Relaxed structures: AgNiCuAl

Films of AgNiCuAl with (110) faces were cut to different thicknesses. Each has the bulk's composition, and bare surfaces. The in-plane lattice was held at the bulk's, and all atoms relaxed.

The (110) surface of AgNiCuAl (P4mm), 4.1 Å film, relaxed in PBEsol (Quantum ESPRESSO):
8
Lattice="6.174 0 0 0 4.0992 0 0 0 15.0536" pbc="T T F"
Al 4.552 0 6.281
Ag 1.563 0 6.486
Ni 3.374 2.05 6.716
Cu 5.946 2.05 6.659
Ni 3.374 0 8.337
Cu 5.946 0 8.395
Ag 1.563 2.05 8.568
Al 4.552 2.05 8.772

The (110) surface of AgNiCuAl (P4mm), 6.2 Å film, relaxed in PBEsol (Quantum ESPRESSO):
12
Lattice="6.174 0 0 0 4.0992 0 0 0 17.1072" pbc="T T F"
Al 4.543 0 6.414
Ag 1.568 0 6.496
Cu 5.981 2.05 6.55
Ni 3.329 2.05 6.632
Ni 3.293 0 8.554
Cu 6.039 0 8.554
Ag 1.547 2.05 8.554
Al 4.584 2.05 8.554
Ni 3.329 2.05 10.475
Ag 1.568 0 10.611
Cu 5.981 2.05 10.557
Al 4.543 0 10.693

The (110) surface of AgNiCuAl (P4mm), 8.2 Å film, relaxed in PBEsol (Quantum ESPRESSO):
16
Lattice="6.174 0 0 0 4.0992 0 0 0 19.1607" pbc="T T F"
Al 4.542 0 6.365
Ag 1.572 0 6.458
Cu 5.949 2.05 6.586
Ni 3.358 2.05 6.671
Ni 3.284 0 8.488
Cu 6.046 0 8.469
Ag 1.551 2.05 8.566
Al 4.569 2.05 8.647
Al 4.569 0 10.513
Ag 1.551 0 10.595
Ni 3.284 2.05 10.673
Cu 6.046 2.05 10.692
Ni 3.358 0 12.49
Cu 5.949 0 12.575
Ag 1.572 2.05 12.702
Al 4.542 2.05 12.796
